Relaxed structures: MnFe7N2

In MnFe7N2, every Mn atom was replaced by Co, Ni or Zn. Each began in the structure of MnFe7N2, and the atoms and the lattice relaxed within its symmetry.

Fe7CoN2 (I4/mmm), spin-polarized, relaxed in PBEsol (doubtful: two programs disagree under PBEsol):
{"group": "I4/mmm", "cell": {"a": 5.22, "c": 7.344}, "sites": [["Co", "2b", 0, 0, 0.5], ["Fe", "2a", 0, 0, 0], ["Fe", "4c", 0, 0.5, 0], ["Fe", "8f", 0.25, 0.25, 0.25], ["N", "4e", 0, 0, 0.2504]]}

Fe7CoN2 (I4/mmm), spin-polarized, relaxed in HSE06:
{"group": "I4/mmm", "cell": {"a": 5.522, "c": 7.409}, "sites": [["Co", "2b", 0, 0, 0.5], ["Fe", "2a", 0, 0, 0], ["Fe", "4c", 0, 0.5, 0], ["Fe", "8f", 0.25, 0.25, 0.25], ["N", "4e", 0, 0, 0.2497]]}

Fe7NiN2 (I4/mmm), spin-polarized, relaxed in PBEsol (doubtful: two programs disagree under PBEsol):
{"group": "I4/mmm", "cell": {"a": 5.252, "c": 7.388}, "sites": [["Fe", "2a", 0, 0, 0], ["Fe", "4c", 0, 0.5, 0], ["Fe", "8f", 0.25, 0.25, 0.25], ["N", "4e", 0, 0, 0.2497], ["Ni", "2b", 0, 0, 0.5]]}

Fe7NiN2 (I4/mmm), spin-polarized, relaxed in HSE06:
{"group": "I4/mmm", "cell": {"a": 5.517, "c": 7.357}, "sites": [["Fe", "2a", 0, 0, 0], ["Fe", "4c", 0, 0.5, 0], ["Fe", "8f", 0.25, 0.25, 0.25], ["N", "4e", 0, 0, 0.2531], ["Ni", "2b", 0, 0, 0.5]]}

ZnFe7N2 (I4/mmm), spin-polarized, relaxed in PBEsol (doubtful: two programs disagree under PBEsol):
{"group": "I4/mmm", "cell": {"a": 5.187, "c": 7.862}, "sites": [["Fe", "2a", 0, 0, 0], ["Fe", "4c", 0, 0.5, 0], ["Fe", "8f", 0.25, 0.25, 0.25], ["N", "4e", 0, 0, 0.2321], ["Zn", "2b", 0, 0, 0.5]]}

ZnFe7N2 (I4/mmm), spin-polarized, relaxed in HSE06:
{"group": "I4/mmm", "cell": {"a": 5.4, "c": 7.908}, "sites": [["Fe", "2a", 0, 0, 0], ["Fe", "4c", 0, 0.5, 0], ["Fe", "8f", 0.25, 0.25, 0.25], ["N", "4e", 0, 0, 0.2374], ["Zn", "2b", 0, 0, 0.5]]}
